Relaxed structures: TaNb3N4

In TaNb3N4, every Nb atom was replaced by Ti, V or W. Each began in the structure of TaNb3N4, and the atoms and the lattice relaxed within its symmetry.

TaTi3N4 (Pmm2), spin-polarized, relaxed in PBEsol (VASP):
{"group": "Pmm2", "cell": {"a": 2.891, "b": 5.455, "c": 5.0}, "sites": [["N", "2g", 0, 0.2531, 0.6678], ["N", "2h", 0.5, 0.2514, 0.1654], ["Ta", "1a", 0, 0, 0.3369], ["Ti", "1b", 0, 0.5, 0.3348], ["Ti", "1c", 0.5, 0, 0.8294], ["Ti", "1d", 0.5, 0.5, 0.8326]]}

TaV3N4 (Pmm2), held on the lattice of TaNb3N4, relaxed in PBEsol (VASP):
{"group": "Pmm2", "cell": {"a": 2.932, "b": 5.722, "c": 5.078}, "sites": [["N", "2g", 0, 0.2546, 0.6679], ["N", "2h", 0.5, 0.2569, 0.1659], ["Ta", "1a", 0, 0, 0.3366], ["V", "1b", 0, 0.5, 0.3324], ["V", "1c", 0.5, 0, 0.8292], ["V", "1d", 0.5, 0.5, 0.8341]]}
